Relaxed structures: Mn3PtCu2Al6

In Mn3PtCu2Al6 at 4.5 GPa, every Pt atom was replaced by Pd or Ir. Each began in the structure of Mn3PtCu2Al6, and the atoms and the lattice relaxed at 4.5 GPa within its symmetry.

Mn3PdCu2Al6 (P2/m), at 4.5 GPa, spin-polarized, relaxed in PBE (VASP):
{"group": "P2/m", "cell": {"a": 7.273, "b": 2.789, "c": 8.328, "beta": 112.45}, "sites": [["Al", "2m", 0.2554, 0, 0.5848], ["Al", "2m", 0.2568, 0, 0.2541], ["Al", "2m", 0.2571, 0, 0.9174], ["Cu", "2n", 0.0006, 0.5, 0.6625], ["Mn", "1h", 0.5, 0.5, 0.5], ["Mn", "2n", 0.4985, 0.5, 0.8322], ["Pd", "1b", 0, 0.5, 0]]}

Mn3IrCu2Al6 (P2/m), at 4.5 GPa, spin-polarized, relaxed in PBE (VASP):
{"group": "P2/m", "cell": {"a": 7.064, "b": 2.839, "c": 8.405, "beta": 113.36}, "sites": [["Al", "2m", 0.249, 0, 0.9135], ["Al", "2m", 0.2513, 0, 0.2516], ["Al", "2m", 0.2584, 0, 0.5878], ["Cu", "2n", 0.0035, 0.5, 0.3414], ["Ir", "1b", 0, 0.5, 0], ["Mn", "1h", 0.5, 0.5, 0.5], ["Mn", "2n", 0.4952, 0.5, 0.1628]]}
